Relaxed structures: HfO2

A uniaxial stress strained HfO2 along [010]. Positive strain is tensile. The atoms and the rest of the lattice relaxed, so that the only stress is the imposed one.

HfO2 (Pca21), relaxed in rev-vdW-DF2 (CP2K):
{"group": "Pca2_1", "cell": {"a": 5.216, "b": 5.003, "c": 5.029}, "sites": [["Hf", "4a", 0.0325, 0.2669, 0.2421], ["O", "4a", 0.1318, 0.0722, 0.878], ["O", "4a", 0.2338, 0.5399, 0.493]]}

HfO2 (Pca21), -1.6% uniaxial strain along [010], relaxed in PBEsol (VASP):
{"group": "Pca2_1", "cell": {"a": 5.233, "b": 4.918, "c": 5.041}, "sites": [["Hf", "4a", 0.0347, 0.2692, 0.2426], ["O", "4a", 0.131, 0.0737, 0.8775], ["O", "4a", 0.2356, 0.5436, 0.4928]]}

HfO2 (Pca21), -1.6% uniaxial strain along [010], relaxed in rev-vdW-DF2 (CP2K):
{"group": "Pca2_1", "cell": {"a": 5.241, "b": 4.923, "c": 5.047}, "sites": [["Hf", "4a", 0.0338, 0.2683, 0.2431], ["O", "4a", 0.13, 0.0751, 0.8746], ["O", "4a", 0.2354, 0.5431, 0.4953]]}

HfO2 (Pca21), -0.8% uniaxial strain along [010], relaxed in PBEsol (VASP):
{"group": "Pca2_1", "cell": {"a": 5.219, "b": 4.958, "c": 5.031}, "sites": [["Hf", "4a", 0.034, 0.2685, 0.2423], ["O", "4a", 0.1316, 0.0728, 0.8787], ["O", "4a", 0.2352, 0.542, 0.4919]]}

HfO2 (Pca21), -0.8% uniaxial strain along [010], relaxed in rev-vdW-DF2 (CP2K):
{"group": "Pca2_1", "cell": {"a": 5.229, "b": 4.963, "c": 5.037}, "sites": [["Hf", "4a", 0.0334, 0.2676, 0.2427], ["O", "4a", 0.1307, 0.0739, 0.876], ["O", "4a", 0.2348, 0.5416, 0.4943]]}

HfO2 (Pca21), +0.8% uniaxial strain along [010], relaxed in PBEsol (VASP):
{"group": "Pca2_1", "cell": {"a": 5.192, "b": 5.038, "c": 5.011}, "sites": [["Hf", "4a", 0.0327, 0.2673, 0.242], ["O", "4a", 0.1324, 0.0714, 0.8805], ["O", "4a", 0.2347, 0.5393, 0.4905]]}

HfO2 (Pca21), +0.8% uniaxial strain along [010], relaxed in rev-vdW-DF2 (CP2K):
{"group": "Pca2_1", "cell": {"a": 5.204, "b": 5.043, "c": 5.02}, "sites": [["Hf", "4a", 0.0318, 0.2664, 0.2419], ["O", "4a", 0.1324, 0.0715, 0.8791], ["O", "4a", 0.2333, 0.5386, 0.492]]}

HfO2 (Pca21), +1.6% uniaxial strain along [010], relaxed in PBEsol (VASP):
{"group": "Pca2_1", "cell": {"a": 5.179, "b": 5.078, "c": 5.002}, "sites": [["Hf", "4a", 0.0321, 0.2668, 0.2419], ["O", "4a", 0.1326, 0.0709, 0.8812], ["O", "4a", 0.2344, 0.5381, 0.4899]]}

HfO2 (Pca21), +1.6% uniaxial strain along [010], relaxed in rev-vdW-DF2 (CP2K):
{"group": "Pca2_1", "cell": {"a": 5.192, "b": 5.083, "c": 5.011}, "sites": [["Hf", "4a", 0.0311, 0.2658, 0.2414], ["O", "4a", 0.133, 0.0706, 0.8805], ["O", "4a", 0.2325, 0.5371, 0.4911]]}

HfO2 (Pca21), +1.6% uniaxial strain along [010], other dimensions held, relaxed in PBEsol (VASP):
{"group": "Pca2_1", "cell": {"a": 5.205, "b": 5.078, "c": 5.021}, "sites": [["Hf", "4a", 0.0323, 0.2665, 0.241], ["O", "4a", 0.134, 0.0693, 0.8827], ["O", "4a", 0.2326, 0.5371, 0.4894]]}

HfO2 (Pca21), +1.6% uniaxial strain along [010], other dimensions held, relaxed in rev-vdW-DF2 (CP2K):
{"group": "Pca2_1", "cell": {"a": 5.216, "b": 5.083, "c": 5.029}, "sites": [["Hf", "4a", 0.0311, 0.2654, 0.2402], ["O", "4a", 0.1346, 0.0685, 0.8824], ["O", "4a", 0.2301, 0.5356, 0.4904]]}
